Relaxed structures from a DFT study of N on O's site in BaTiO3 (P4mm)

They can include metastable forms and reference structures, such as a clean host or a free molecule. Learned potentials proposed many of the starting structures, and made any amorphous part.

A periodic cell (Ba26NO77Ti26, charge +2, atomic moments summing to 0.7 μB), relaxed in r2SCAN:
130
Lattice="11.9159 3.972 0 0 11.9159 -4.1134 3.972 0 12.3402" pbc="T T T"
Ti 5.954 9.941 -2.163
Ti 9.917 9.926 -2.17
Ti 9.951 13.903 -2.155
Ti 1.948 9.813 -2.14
O 1.964 7.937 -2.006
O 5.928 7.961 -2.016
O 7.931 9.928 -2.015
O 11.913 9.918 -2.009
O 3.911 10.004 -2.001
O 5.965 11.924 -2.012
O 9.925 11.91 -2.005
N 1.84 12.064 -1.975
O 7.957 13.905 -1.999
O 11.899 13.903 -1.986
Ba 4.019 4.013 -0.104
Ba 7.937 3.967 -0.067
Ba 11.889 7.952 -0.064
Ba 7.925 7.945 -0.05
Ba 3.962 7.954 -0.044
Ba 3.992 11.918 -0.006
Ba 7.942 11.898 -0.024
Ba 11.883 11.899 -0.02
O 2.046 2.05 0.087
O 5.983 1.99 0.1
O 1.977 5.951 0.116
O 5.942 5.966 0.111
O 1.971 9.926 0.113
O 5.95 9.921 0.113
O 9.923 9.899 0.131
O 9.988 5.933 0.2
O 9.905 13.866 0.154
Ti 6.045 1.989 1.937
Ti 2.244 2.165 1.905
Ti 5.851 5.948 1.948
Ti 1.934 6.008 1.948
Ti 9.693 5.92 2.025
Ti 1.984 9.933 1.964
Ti 5.944 9.909 1.954
Ti 9.916 9.905 1.97
Ti 9.892 13.856 1.999
O 4.066 2.033 2.105
O 1.901 3.979 2.132
O 5.986 3.987 2.104
O 12.638 4.91 2.11
O 3.95 5.923 2.1
O 7.905 5.975 2.102
O 1.99 7.929 2.102
O 5.931 7.926 2.109
O 10.042 7.851 2.143
O 3.965 9.919 2.101
O 7.956 9.865 2.108
O 11.911 9.934 2.111
O 5.958 11.892 2.106
O 9.911 11.875 2.122
O 7.936 13.88 2.13
O 11.91 13.865 2.13
O 13.898 15.877 2.104
O 9.915 3.984 2.155
Ba 7.922 3.941 4.129
Ba 3.999 3.99 4.132
Ba 3.965 7.941 4.091
Ba 7.923 7.947 4.11
Ba 11.916 7.957 4.144
Ba 3.964 11.908 4.075
Ba 7.927 11.892 4.089
Ba 11.904 11.902 4.09
O 2.01 2.009 4.223
O 5.967 1.977 4.241
O 9.973 5.939 4.178
O 5.951 5.959 4.231
O 5.954 9.919 4.224
O 9.923 9.91 4.227
O 13.902 9.925 4.226
O 9.922 13.882 4.211
O 13.896 13.886 4.202
Ba 11.828 3.869 4.288
Ti 13.876 13.883 6.035
Ti 5.947 1.969 6.08
Ti 5.945 5.958 6.073
Ti 9.917 5.958 6.072
Ti 13.9 5.96 6.053
Ti 5.944 9.919 6.059
Ti 9.919 9.925 6.066
Ti 13.895 9.923 6.063
Ti 9.922 13.891 6.052
O 3.972 1.972 6.224
O 5.956 3.967 6.223
O 9.91 3.965 6.237
O 3.971 5.956 6.22
O 7.955 5.957 6.2
O 11.909 5.952 6.211
O 5.958 7.944 6.229
O 9.923 7.93 6.212
O 13.904 7.941 6.223
O 3.962 9.91 6.193
O 7.937 9.924 6.221
O 11.91 9.914 6.211
O 5.955 11.913 6.22
O 9.924 11.908 6.215
O 13.892 11.912 6.213
O 11.913 13.893 6.199
Ba 15.824 15.841 8.063
Ba 3.965 3.963 8.191
Ba 7.941 3.966 8.19
Ba 11.904 3.967 8.201
Ba 3.951 7.931 8.182
Ba 7.939 7.945 8.189
Ba 11.909 7.947 8.191
Ba 7.962 11.901 8.169
Ba 11.919 11.908 8.185
O 5.955 1.977 8.336
O 5.953 5.959 8.328
O 9.928 5.969 8.322
O 13.893 5.959 8.33
O 9.915 9.932 8.339
O 13.895 9.926 8.336
O 13.894 13.904 8.349
O 5.929 9.951 8.367
Ti 5.957 1.971 10.171
Ti 5.945 5.909 10.162
Ti 9.924 5.97 10.16
Ti 13.892 5.962 10.153
O 3.969 1.989 10.326
O 7.95 1.984 10.317
O 5.959 3.977 10.315
O 9.931 3.978 10.31
O 13.879 3.969 10.304
O 7.938 5.969 10.315
O 11.911 5.971 10.336
O 13.892 7.938 10.333

A periodic cell (Ba26NO77Ti26, charge +5), relaxed in r2SCAN:
130
Lattice="11.9159 3.972 0 0 11.9159 -4.1134 3.972 0 12.3402" pbc="T T T"
Ti 10.015 9.925 -2.15
Ti 6.104 9.961 -2.148
Ti 9.767 13.968 -2.091
O 1.998 7.876 -1.956
O 5.987 7.964 -1.999
Ti 2.316 9.64 -2.038
O 11.93 9.931 -1.987
O 4.062 9.973 -1.951
O 7.986 9.994 -1.99
N 1.112 11.284 -1.954
O 5.984 11.95 -1.983
O 10.052 12.048 -1.971
O 7.942 13.931 -1.986
O 12.068 14.396 -1.948
Ba 3.993 3.992 -0.067
Ba 7.932 4.003 -0.069
Ba 4.046 7.902 0.047
Ba 7.965 7.944 -0.03
Ba 11.905 7.946 -0.039
O 2.009 9.947 0.038
Ba 7.971 11.911 0.016
Ba 11.896 11.908 0.032
O 5.963 2.003 0.144
O 1.996 5.943 0.14
O 5.958 5.95 0.132
O 6 9.926 0.134
O 9.951 9.917 0.142
Ba 4.051 11.915 0.086
O 9.946 13.916 0.137
O 9.994 5.951 0.226
O 1.91 1.943 0.312
Ti 5.993 1.998 1.967
Ti 5.861 5.95 1.972
Ti 1.937 6.057 1.966
Ti 5.98 9.911 1.965
Ti 9.923 9.915 1.978
Ti 2 9.976 1.97
Ti 9.885 13.879 2.01
O 0.82 0.586 2.144
Ti 2.207 2.21 2.11
O 5.946 3.959 2.132
O 3.979 5.937 2.121
Ti 9.688 5.944 2.05
O 7.901 5.978 2.131
O 2.008 7.947 2.085
O 5.954 7.938 2.122
O 3.976 9.928 2.095
O 7.98 9.89 2.124
O 11.943 9.945 2.123
O 1.998 11.901 2.094
O 5.97 11.909 2.11
O 9.932 11.896 2.123
O 7.95 13.887 2.117
O 11.942 13.882 2.117
O 3.981 1.93 2.152
O 1.935 3.98 2.17
O 9.916 4.033 2.222
O 10.049 7.881 2.164
O 1.927 1.952 4.13
Ba 3.982 7.962 4.095
Ba 7.935 7.973 4.126
Ba 3.979 11.916 4.055
Ba 7.95 11.905 4.089
Ba 11.906 11.932 4.09
O 5.973 1.996 4.245
Ba 4.015 4.034 4.171
Ba 7.907 3.993 4.175
O 9.965 5.989 4.232
Ba 11.895 8.021 4.186
O 5.974 9.934 4.233
O 9.928 13.89 4.23
O 13.906 13.901 4.186
O 5.96 5.981 4.264
O 9.935 9.943 4.261
O 13.919 9.964 4.251
Ba 11.758 4.007 4.511
Ti 5.969 9.919 6.049
Ti 13.889 13.898 6.012
Ti 5.967 1.988 6.081
Ti 5.93 5.979 6.098
Ti 9.876 6.039 6.126
Ti 13.898 6.023 6.101
Ti 9.929 9.999 6.095
Ti 13.9 9.987 6.078
Ti 9.93 13.94 6.063
O 3.956 1.986 6.189
O 5.965 3.981 6.236
O 3.986 5.99 6.248
O 7.963 5.985 6.235
O 11.946 5.992 6.25
O 9.937 7.949 6.25
O 13.927 7.942 6.194
O 3.973 9.94 6.203
O 11.939 9.946 6.23
O 7.942 9.951 6.246
O 5.962 11.941 6.222
O 9.934 11.924 6.246
O 13.912 11.952 6.228
O 11.932 13.912 6.219
O 9.893 3.963 6.29
O 5.969 7.977 6.262
Ba 3.99 3.98 8.186
Ba 7.96 3.975 8.201
Ba 11.904 3.988 8.225
Ba 7.991 7.937 8.168
Ba 3.979 7.97 8.201
Ba 11.935 7.984 8.199
Ba 7.973 11.929 8.164
Ba 11.949 11.944 8.187
O 5.97 1.987 8.319
O 9.94 5.986 8.339
O 13.91 5.988 8.274
O 5.974 5.957 8.358
O 9.96 9.96 8.36
O 13.934 9.973 8.36
O 13.943 13.977 8.427
O 5.992 9.971 8.496
Ti 5.968 1.953 10.129
Ti 13.889 5.979 10.108
Ti 5.993 5.857 10.184
Ti 9.935 6.001 10.177
O 3.972 2.022 10.293
O 9.944 3.974 10.327
O 13.877 4.011 10.266
O 7.964 5.961 10.337
O 11.943 5.988 10.329
O 13.912 7.982 10.319
O 7.938 1.994 10.353
O 5.967 3.966 10.355
Ba 15.784 4.005 12.036

A periodic cell (Ba26NO77Ti26, charge +4, atomic moments summing to 0.8 μB), relaxed in r2SCAN:
130
Lattice="11.9159 3.972 0 0 11.9159 -4.1134 3.972 0 12.3402" pbc="T T T"
Ti 1.704 9.59 -2.445
Ti 9.838 13.908 -2.168
O 1.976 7.88 -2.061
Ti 10.049 9.938 -2.148
O 11.889 13.929 -2.074
O 7.981 9.94 -1.983
O 11.933 9.933 -1.999
Ti 6.18 9.969 -2.048
O 9.961 11.935 -2.015
O 7.961 13.895 -2.012
O 5.887 8.007 -1.943
O 5.963 11.91 -1.933
O 3.449 10.303 -1.727
N 2.359 10.812 -0.961
Ba 4.005 3.988 -0.015
Ba 7.93 4.003 -0.016
Ba 4.024 7.94 0.034
Ba 7.987 7.94 0.018
Ba 11.93 7.946 -0.011
O 2.073 9.976 0.021
Ba 8.003 11.948 0.026
Ba 11.902 11.915 0.02
O 2.001 5.991 0.133
O 5.97 5.971 0.143
O 9.963 5.961 0.139
O 9.967 9.946 0.127
O 5.966 9.95 0.123
O 9.958 13.913 0.118
O 2.023 1.899 0.228
O 5.961 1.983 0.153
Ba 4.222 12.105 0.228
Ti 5.933 2.007 1.978
Ti 5.962 5.975 1.984
Ti 9.926 5.959 1.978
Ti 2.004 6.096 1.963
Ti 6.029 9.938 2.004
Ti 9.977 9.938 1.969
Ti 10 13.922 1.97
Ti 2.002 2.224 2.054
O 9.942 3.946 2.099
O 2.008 4.013 2.113
O 5.951 3.957 2.124
O 3.991 5.983 2.122
O 7.979 5.954 2.116
O 9.989 7.927 2.12
O 2.002 7.991 2.076
O 5.98 7.953 2.121
O 7.969 9.922 2.11
O 3.967 9.951 2.121
O 11.943 9.954 2.115
O 2.004 11.91 2.11
O 9.96 11.922 2.113
O 11.953 13.915 2.096
O 3.96 1.913 2.177
O 12.009 5.86 2.156
O 6.02 11.931 2.163
Ti 2.041 10.024 2.312
Ba 4.02 4.017 4.133
Ba 7.974 3.993 4.098
Ba 4.011 7.946 4.122
Ba 7.976 7.941 4.092
Ba 11.911 7.969 4.115
Ba 7.991 11.924 4.096
Ba 11.913 11.932 4.127
Ba 4.021 11.966 4.137
O 2.019 1.963 4.203
Ba 11.878 4.01 4.158
O 5.99 5.958 4.231
O 9.958 5.963 4.237
O 5.977 9.933 4.199
O 9.951 9.939 4.236
O 13.904 9.949 4.215
O 9.963 13.917 4.242
O 13.912 13.933 4.161
O 6.039 2.046 4.288
Ti 5.99 9.926 6.042
Ti 13.895 9.94 6.046
Ti 6.081 2.057 6.145
Ti 6.003 5.972 6.072
Ti 9.964 5.976 6.077
Ti 13.935 6.016 6.078
Ti 9.936 9.941 6.064
Ti 9.941 13.921 6.072
O 9.965 3.984 6.23
O 3.981 5.949 6.203
O 7.97 5.973 6.235
O 11.933 5.967 6.226
O 5.969 7.947 6.215
O 13.899 7.944 6.2
O 9.952 7.961 6.234
O 3.957 9.939 6.192
O 7.954 9.935 6.213
O 11.925 9.938 6.238
O 5.977 11.93 6.207
O 9.941 11.927 6.242
O 13.9 11.929 6.199
O 11.939 13.917 6.221
Ti 13.908 13.938 6.212
O 3.968 2.025 6.26
O 7.987 2.012 6.261
O 6.001 3.991 6.256
Ba 3.905 7.848 8.076
Ba 3.99 3.969 8.191
Ba 8.011 3.986 8.215
Ba 8.016 7.912 8.16
Ba 11.935 7.966 8.204
O 5.941 9.949 8.177
Ba 7.996 11.938 8.193
Ba 11.909 11.91 8.193
Ba 11.914 4.025 8.251
O 5.98 5.933 8.348
O 13.893 13.902 8.272
O 6.002 2.015 8.356
O 9.951 5.993 8.379
O 13.908 5.976 8.356
O 13.919 9.931 8.355
O 9.863 9.947 8.464
Ti 5.994 1.952 10.185
Ti 6.022 5.841 10.176
Ti 9.955 5.986 10.218
Ti 13.918 6.008 10.188
O 3.998 2.003 10.344
O 13.907 3.979 10.341
O 7.964 1.999 10.358
O 5.979 3.966 10.382
O 9.945 3.997 10.354
O 7.946 5.966 10.353
O 11.92 6.003 10.36
O 13.924 7.96 10.354
Ba 15.856 4.036 12.276

A periodic cell (Ba26NO77Ti26, charge +3), relaxed in r2SCAN:
130
Lattice="11.9159 3.972 0 0 11.9159 -4.1134 3.972 0 12.3402" pbc="T T T"
O 5.956 13.878 -4.004
Ti 9.925 9.924 -2.157
Ti 9.981 13.91 -2.155
Ti 2.018 9.695 -2.115
Ti 5.962 9.926 -2.145
O 1.973 7.904 -2.017
O 5.939 7.939 -1.994
O 3.937 9.944 -1.982
O 7.943 9.94 -2.001
O 11.922 9.901 -1.997
O 5.934 11.916 -2.008
O 9.973 11.933 -2.005
O 7.948 13.886 -2.024
O 11.981 14.008 -1.981
Ba 3.973 3.938 -0.006
Ba 7.933 3.962 -0.048
Ba 3.991 7.926 -0.011
Ba 7.916 7.939 -0.034
Ba 11.858 7.957 -0.04
O 1.979 10 0.044
Ba 4.005 11.903 0.035
Ba 7.947 11.899 -0.027
Ba 11.879 11.91 -0.015
O 5.939 5.929 0.118
O 1.968 5.964 0.11
O 9.915 5.953 0.109
O 5.949 9.924 0.108
O 9.927 9.908 0.109
O 9.916 13.898 0.111
O 2.227 1.65 0.6
N 2.917 1.008 1.743
Ti 6.076 1.953 1.943
Ti 1.938 6.061 1.944
Ti 5.952 9.917 1.949
Ti 1.972 9.97 1.93
Ti 5.885 5.949 1.955
Ti 9.804 5.944 1.954
Ti 9.908 9.912 1.954
Ti 9.9 13.88 1.956
O 3.903 1.98 2.143
O 5.899 3.927 2.112
O 9.903 3.964 2.115
O 1.923 4.096 2.143
O 7.917 5.933 2.108
O 3.955 5.963 2.107
O 5.941 7.929 2.096
O 9.92 7.926 2.108
O 1.976 7.975 2.076
O 3.952 9.93 2.083
O 7.931 9.918 2.097
O 11.892 9.965 2.103
O 5.943 11.906 2.093
O 9.912 11.914 2.096
O 11.918 13.901 2.087
O 11.837 5.912 2.165
Ti 1.672 2.314 2.402
Ba 7.949 11.888 4.044
Ba 3.982 4.011 4.144
Ba 7.921 3.962 4.095
Ba 7.91 7.939 4.081
Ba 3.955 7.952 4.077
Ba 3.956 11.886 4.069
Ba 11.901 11.94 4.083
O 1.909 1.993 4.236
O 5.944 1.977 4.208
Ba 11.824 3.956 4.188
O 5.944 5.955 4.233
O 9.9 5.962 4.242
Ba 11.804 8.036 4.201
O 5.937 9.917 4.218
O 9.917 9.924 4.207
O 13.887 9.952 4.239
O 9.921 13.902 4.216
O 13.896 13.909 4.22
Ti 5.945 1.975 6.045
Ti 5.929 9.9 6.046
Ti 9.924 9.921 6.045
Ti 5.941 5.948 6.07
Ti 9.883 5.951 6.078
Ti 13.893 9.959 6.068
Ti 9.926 13.903 6.053
Ti 13.889 13.906 6.055
O 3.943 1.983 6.2
O 7.931 1.982 6.206
O 5.945 3.964 6.209
O 9.922 3.97 6.218
O 13.886 3.974 6.214
O 3.965 5.954 6.226
O 7.93 5.954 6.231
O 11.912 5.962 6.248
Ti 13.866 5.988 6.215
O 5.945 7.939 6.238
O 9.927 7.942 6.223
O 13.887 7.932 6.228
O 3.976 9.929 6.218
O 7.944 9.889 6.176
O 11.913 9.92 6.218
O 5.965 11.916 6.195
O 9.965 11.904 6.171
O 13.9 11.922 6.227
O 11.922 13.911 6.217
Ba 8.064 11.78 8.016
Ba 3.953 3.975 8.192
Ba 7.952 3.956 8.177
Ba 11.889 3.962 8.207
Ba 3.967 7.922 8.182
Ba 7.948 7.913 8.182
Ba 11.889 7.952 8.228
Ba 3.963 11.899 8.181
Ba 11.936 11.904 8.186
O 5.943 1.975 8.27
O 13.915 5.95 8.309
O 13.9 9.927 8.348
O 5.955 5.907 8.37
O 9.912 5.951 8.351
O 9.938 9.903 8.352
O 5.965 9.976 8.403
O 13.928 13.91 8.354
Ti 5.963 1.92 10.054
Ti 5.953 5.829 10.198
Ti 9.897 5.944 10.188
Ti 13.872 5.95 10.199
O 7.928 1.969 10.319
O 9.919 3.963 10.334
O 13.919 3.985 10.331
O 7.932 5.935 10.348
O 11.937 5.951 10.321
O 13.906 7.929 10.328
O 4.029 1.98 10.378
O 5.962 3.914 10.396

A periodic cell (Ba12NO35Ti12, charge +3), relaxed in r2SCAN:
60
Lattice="-3.972 -7.944 -4.1134 3.972 -7.944 4.1134 -7.944 3.972 4.1134" pbc="T T T"
Ti -5.974 -5.99 -2.222
O -3.862 -9.815 -2.049
O -5.91 -7.909 -2.042
O -3.89 -5.921 -2.007
Ti -2.036 -5.73 -1.712
Ba -7.768 -4.044 -0.179
Ba -0.029 -11.896 -0.026
O -5.944 -9.897 -0.008
Ba -4.01 -7.912 0.045
Ba -0.002 -7.911 0.035
Ba -4.044 -3.898 0.033
Ba 0.006 -3.911 0.006
O -1.951 -13.891 0.063
O -1.982 -9.875 0.088
O -5.929 -5.966 0.147
O -9.894 -5.939 0.057
O -1.997 -5.864 0.123
O -5.987 -1.952 0.12
O -1.992 -1.989 0.068
O -9.908 -3.22 1.003
Ti -5.985 -9.937 1.774
Ti -2.026 -9.918 1.919
Ti -9.925 -6.091 1.899
Ti -2.062 -1.97 1.924
O -3.909 -13.889 2.044
Ti -5.991 -5.932 1.988
Ti -6.044 -1.96 1.954
O -5.928 -11.869 2.099
O -1.934 -11.868 2.055
O -7.875 -9.928 2.121
O -3.994 -9.903 2.122
O 0.016 -9.899 2.081
O -9.892 -7.951 2.081
O -1.978 -7.885 2.099
O 1.975 -7.936 2.05
O -7.954 -5.889 2.099
O -3.942 -5.923 2.124
Ti -2.029 -5.93 2.122
O 0.037 -5.931 2.094
N -9.91 -3.936 2.051
O -5.965 -3.944 2.109
O -1.934 -3.921 2.112
O -3.944 -1.956 2.075
O -7.981 -1.949 2.119
O -5.957 0.038 2.091
O -5.96 -7.969 2.157
Ba 3.813 -8.002 3.961
Ba -3.958 0.017 4.024
Ba -3.979 -7.926 4.091
Ba -0.031 -7.935 4.094
Ba 0.015 -3.957 4.076
Ba -3.996 -3.945 4.06
O -5.974 -5.938 4.2
O -1.984 -5.932 4.164
O -5.951 -1.957 4.215
Ti -6.034 -5.901 6.04
Ti -2.035 -5.944 6.077
Ti -5.995 -1.989 6.053
O -5.948 -7.908 6.164
O -3.934 -5.939 6.166

A periodic cell (Ba26NO77Ti26, charge +4, atomic moments summing to 0.8 μB), relaxed in r2SCAN:
130
Lattice="11.9159 3.972 0 0 11.9159 -4.1134 3.972 0 12.3402" pbc="T T T"
O 5.941 13.877 -3.985
Ti 9.922 9.926 -2.157
Ti 2.017 9.698 -2.104
Ti 5.964 9.931 -2.133
Ti 10.012 13.91 -2.149
O 1.971 7.909 -2.009
O 5.925 7.947 -1.988
O 7.93 9.945 -1.996
O 11.91 9.908 -1.992
O 3.917 9.976 -1.976
O 5.928 11.922 -1.993
O 9.965 11.942 -2.003
O 7.954 13.893 -2.017
O 11.963 14.018 -1.976
Ba 3.98 3.961 -0.02
Ba 7.922 3.963 -0.046
Ba 3.979 7.934 -0.007
Ba 7.903 7.943 -0.034
Ba 11.843 7.969 -0.044
O 1.965 10.004 0.048
Ba 7.949 11.894 -0.016
Ba 11.871 11.908 -0.01
O 5.928 5.932 0.125
O 1.961 5.955 0.122
O 9.902 5.955 0.097
O 5.941 9.924 0.117
O 9.92 9.911 0.117
Ba 4.002 11.891 0.073
O 9.912 13.9 0.116
O 2.233 1.616 0.652
N 2.977 1.054 1.715
Ti 1.958 9.996 1.936
Ti 6.131 1.961 1.969
Ti 5.866 5.949 1.962
Ti 9.773 5.938 1.951
Ti 1.923 6.091 1.955
Ti 5.946 9.918 1.957
Ti 9.897 9.896 1.96
Ti 9.891 13.861 1.958
O 3.889 1.95 2.096
O 5.892 3.92 2.126
O 9.899 3.978 2.116
O 3.944 5.946 2.116
O 7.908 5.934 2.105
O 5.928 7.921 2.104
O 9.912 7.933 2.109
O 1.966 7.967 2.081
O 3.939 9.927 2.088
O 7.924 9.917 2.103
O 11.895 9.949 2.114
O 5.934 11.905 2.094
O 9.906 11.92 2.101
O 11.906 13.901 2.094
O 1.91 4.061 2.161
O 11.816 5.925 2.156
Ti 1.602 2.343 2.45
Ba 7.918 3.967 4.106
Ba 7.901 7.935 4.089
Ba 3.946 7.957 4.084
Ba 3.945 11.888 4.079
Ba 7.94 11.885 4.051
Ba 11.882 11.94 4.087
O 1.913 1.98 4.208
O 5.93 1.976 4.2
Ba 3.982 4.021 4.175
Ba 11.81 3.956 4.206
O 5.935 5.957 4.239
O 9.894 5.965 4.246
Ba 11.78 8.044 4.238
O 5.93 9.922 4.222
O 9.91 9.925 4.21
O 13.879 9.949 4.24
O 9.904 13.904 4.23
O 13.884 13.909 4.227
Ti 5.942 1.98 6.049
Ti 9.872 5.938 6.085
Ti 5.931 5.953 6.076
Ti 5.909 9.897 6.051
Ti 9.909 9.907 6.051
Ti 13.877 9.972 6.071
Ti 9.911 13.903 6.063
Ti 13.868 13.907 6.058
O 3.937 1.98 6.2
O 7.921 1.981 6.204
O 5.937 3.964 6.211
O 9.915 3.98 6.222
O 13.876 3.966 6.216
O 3.961 5.953 6.228
O 7.926 5.959 6.235
O 11.915 5.963 6.246
O 5.939 7.947 6.242
O 13.882 7.926 6.226
O 9.921 7.952 6.231
O 3.976 9.935 6.222
O 7.944 9.893 6.181
O 11.914 9.925 6.223
O 5.96 11.93 6.213
O 9.955 11.911 6.18
O 13.897 11.926 6.227
O 11.915 13.914 6.224
Ti 13.859 6.007 6.279
Ba 8.079 11.749 7.997
Ba 3.95 3.98 8.203
Ba 7.943 3.959 8.178
Ba 11.874 3.964 8.216
Ba 3.962 7.922 8.187
Ba 7.94 7.914 8.188
Ba 11.876 7.958 8.236
Ba 11.931 11.907 8.188
Ba 15.858 15.866 8.17
O 5.937 1.973 8.266
O 13.905 5.956 8.292
O 5.947 5.91 8.372
O 9.905 5.956 8.357
O 9.933 9.905 8.361
O 13.893 9.928 8.352
O 5.953 9.992 8.414
O 13.926 13.915 8.36
Ti 5.949 1.918 10.049
Ti 5.939 5.827 10.198
Ti 9.872 5.947 10.19
Ti 13.852 5.953 10.223
O 7.911 1.976 10.343
O 9.912 3.969 10.342
O 13.911 3.992 10.329
O 11.935 5.957 10.323
O 13.898 7.934 10.327
O 4.021 1.987 10.383
O 5.954 3.925 10.398
O 7.927 5.938 10.351

A periodic cell (Ba12NO35Ti12, charge +4, atomic moments summing to 0.8 μB), relaxed in r2SCAN:
60
Lattice="-3.972 -7.944 -4.1134 3.972 -7.944 4.1134 -7.944 3.972 4.1134" pbc="T T T"
Ti -6.189 -5.998 -2.106
O -3.725 -9.349 -1.973
N -2.788 -8.327 -1.962
O -3.294 -7.095 -1.979
O -7.98 -5.932 -2.026
O -2.072 -3.963 -2.013
O -5.992 -7.888 -1.945
Ba -7.937 -3.944 -0.061
Ba -0.02 -7.95 0.002
Ba -3.959 -3.911 0.025
O -1.953 -9.958 0.127
O -5.934 -9.91 0.128
O -9.891 -5.98 0.119
O -5.916 -5.923 0.092
O -1.978 -5.91 0.062
O -5.951 -1.969 0.119
O -1.955 -1.915 0.139
O -1.928 -13.897 0.194
Ba -4.07 -7.94 0.342
Ti -9.719 -6.166 1.923
Ti -1.926 -5.962 1.947
Ti -5.941 -1.902 1.94
Ti -1.983 -10.016 1.96
Ti -6.006 -9.894 1.976
O 1.949 -7.925 2.026
Ti -5.891 -5.833 1.971
Ti -2.115 -1.917 1.964
Ti -9.735 -1.767 1.992
O -1.869 -11.951 2.145
O -5.98 -11.936 2.108
O -3.925 -9.973 2.135
O -7.966 -9.908 2.063
O 0.029 -9.907 2.11
O -1.961 -7.856 2.092
O -7.931 -5.903 2.096
O -3.961 -5.873 2.109
O 0.014 -5.923 2.087
O -5.967 -3.962 2.107
O 1.945 -3.983 2.105
O -1.849 -3.818 2.103
O -7.954 -2.039 2.111
O -3.965 -1.971 2.086
O -5.972 -0.023 2.092
O -5.987 -7.967 2.156
Ba -3.941 -7.894 4.037
Ba -0.033 -7.91 4.043
Ba -7.935 -7.954 4.074
Ba -3.947 -3.94 4.054
Ba -0.017 -3.95 4.107
Ba -3.946 -0.016 4.085
Ba -7.945 0.066 4.1
O -5.971 -5.939 4.193
O -1.988 -5.922 4.202
O -5.971 -1.958 4.191
O -5.955 -9.933 4.291
Ti -6.021 -5.887 6.008
Ti -2.084 -5.906 6.037
Ti -5.982 -2.012 6
O -3.992 -5.986 6.176
Ba -4.065 -3.951 7.969

A periodic cell (Ba12NO35Ti12, charge +5), relaxed in HSE06:
60
Lattice="-3.972 -7.944 -4.1134 3.972 -7.944 4.1134 -7.944 3.972 4.1134" pbc="T T T"
Ti -6.235 -6.007 -2.108
O -1.98 -11.983 -1.966
O -2.024 -3.932 -1.986
O -3.764 -9.387 -1.937
N -2.826 -8.556 -1.944
O -5.987 -7.86 -1.902
O -3.092 -7.364 -1.949
Ba -7.961 -3.913 -0.09
Ba 0.009 -7.94 0.019
O -2.024 -5.907 0.013
Ba -3.969 -3.861 0.005
O -1.941 -9.952 0.065
O -5.937 -9.909 0.11
O -5.92 -5.886 0.106
O -5.959 -1.934 0.122
O -1.934 -13.903 0.243
O -1.957 -1.868 0.178
O -9.881 -5.937 0.291
Ba -4.133 -7.899 0.38
Ti -2.001 -10.05 1.906
Ti -6.048 -9.907 1.907
Ti -1.933 -5.966 1.895
Ti -5.873 -5.756 1.941
Ti -5.951 -1.84 1.902
O 1.938 -7.914 2.023
O -1.977 -7.804 2.042
Ti -9.59 -6.254 2.036
O -0.01 -5.907 2.043
Ti -2.18 -1.915 1.954
O -5.977 -11.938 2.102
O -1.886 -11.917 2.125
O -3.885 -9.964 2.094
O 0.029 -9.893 2.081
O -7.852 -5.956 2.147
O -3.966 -5.862 2.091
O -5.969 -3.949 2.094
O -1.875 -3.781 2.09
O -7.932 -2.003 2.131
O -3.995 -1.944 2.077
Ti -9.678 -1.725 2.071
O -5.987 0.004 2.09
O -4.034 2.013 2.089
O -5.966 -8.045 2.16
Ba -3.955 -7.89 4.002
Ba -0.05 -7.894 3.993
Ba -3.962 -3.938 4.027
Ba -7.876 -8.013 4.106
Ba -0.037 -3.98 4.089
Ba -3.958 -0.001 4.062
Ba -7.924 0.122 4.128
O -5.957 -5.93 4.207
O -2.01 -5.91 4.19
O -5.973 -1.947 4.2
O -6.024 -9.972 4.436
Ti -6.024 -5.88 5.98
Ti -2.106 -5.883 5.974
Ti -5.987 -2.016 5.958
O -3.981 -5.954 6.188
O -3.986 -1.999 6.158
Ba -4.097 -3.927 7.936

A periodic cell (Ba12NO35Ti12, charge +4, net moment 1 μB), relaxed in HSE06:
60
Lattice="-3.972 -7.944 -4.1134 3.972 -7.944 4.1134 -7.944 3.972 4.1134" pbc="T T T"
Ti -6.005 -5.877 -2.227
O -7.915 -5.961 -2.057
O -3.886 -6.049 -1.99
N -1.69 -9.109 -0.923
O -1.949 -9.937 0.035
Ba -4.029 -7.891 -0.012
Ba -7.897 -3.958 -0.04
Ba -3.991 -3.963 -0.032
O -5.95 -1.993 0.016
O -2.02 -1.975 0.044
O -1.962 -13.864 0.081
O -1.956 -5.982 0.061
O -5.935 -9.896 0.165
O -6.029 -5.972 0.226
Ti -10.237 -6.298 1.623
Ti -2.071 -1.906 1.83
Ti -1.864 -5.856 1.91
O 1.965 -11.89 2.044
Ti -5.852 -9.845 1.954
Ti -5.726 -5.892 2.014
O -1.98 -4 2.041
O -0.049 -1.989 1.981
Ti -5.975 -1.921 2.048
Ti -9.965 -1.763 1.978
O -1.961 -11.961 2.074
O -7.986 -9.915 2.104
O -3.989 -9.926 2.106
O -0.018 -9.912 2.085
O -1.987 -8 2.091
O 2.009 -7.916 2.091
O -3.949 -5.974 2.08
O -0.024 -5.942 2.083
O -5.962 -4.018 2.123
O -7.95 -2.062 2.111
O -3.974 -2.002 2.053
O -5.983 -0.102 2.063
O -1.987 -0.038 2.053
O -6.017 -7.93 2.169
Ti -1.904 -9.817 2.279
O -8.569 -5.59 2.422
Ba -8.03 -0.04 3.939
Ba -3.885 -3.919 4.041
Ba -3.885 -0.013 3.995
O -5.974 1.977 4.037
Ba -7.925 -7.936 4.104
Ba -3.946 -7.909 4.09
Ba 0.004 -7.863 4.095
Ba -0.035 -3.951 4.094
O -5.982 -5.919 4.209
O -1.981 -5.942 4.218
Ba -7.744 -3.785 4.244
O -5.892 -1.961 4.172
O -5.943 -10.029 4.313
Ti -5.916 -5.864 6.022
Ti -1.992 -5.836 6.025
Ti -5.817 -2.016 6.041
O -5.988 -0.057 6.125
O -4.009 -5.956 6.171
O -1.994 -3.999 6.186
Ba -4.004 -3.903 8.145
